Tetragonal In2GaPSb2 from first principles

This crystal was built from In2GaAsSb2 (P-4m2; itself made from InSb by substitution) by replacing As by P.

r2SCAN: meta-GGA DFT (our DFT code), gave the structure
HSE06: hybrid DFT (VASP), at the r2SCAN geometry
PBEsol: plane-wave DFT (our DFT code), relaxed for itself

Computing times, on virtual CPUs of a shared Intel Xeon server
Method | k-points | One run
r2SCAN (our DFT code) | 8×8×2 | 3.6 min on 1 CPU
PBEsol (our DFT code) | 8×8×2 | 2 min on 1 CPU
r2SCAN+rVV10+SOC (our DFT code) | 8×8×2 | 1.9 min on 6 CPUs
B3PW91 (VASP) | 4×4×1 | not given
HSE06 (VASP) | 4×4×1 | not given
One run is the wall time to compute the 12-atom cell from scratch, at fixed geometry with those k-points, plus any analysis of its bands, orbitals and charges, which differs between methods.

Spin-orbit coupling is left out of the properties listed below, though the crystal holds Sb. The formation energy's elemental references include orthorhombic P.

{"space_group": "P-4m2 (No. 115)", "abc_angstrom": [4.378, 4.378, 18.647], "angles": [90, 90, 90], "sites": [["Ga", "2g", 0, 0.5, 0.0816], ["P", "2e", 0, 0, 0.3315], ["In", "2g", 0, 0.5, 0.4075], ["In", "2g", 0.5, 0, 0.2558], ["Sb", "2f", 0.5, 0.5, 0.1624], ["Sb", "1a", 0, 0, 0], ["Sb", "1c", 0.5, 0.5, 0.5]]}

Property | r2SCAN | HSE06 | PBEsol
Band gap (eV) | 0.07 | 0.36 | 0.00
Formation energy (eV/atom) | −0.248 | n/a | −0.103
Volume per atom (Å³) | 29.78 | n/a | 29.36
Bulk modulus (GPa) | n/a | n/a | 52

The r2SCAN gap is so narrow that the bands may be crossed or inverted. The hybrid B3PW91 in the program VASP disagrees on the band gap, giving 0.65 eV.

At 0 K, r2SCAN finds no imaginary vibration at the zone centre, though SOGGA11 in the program VASP finds a vibration that is very soft or unstable.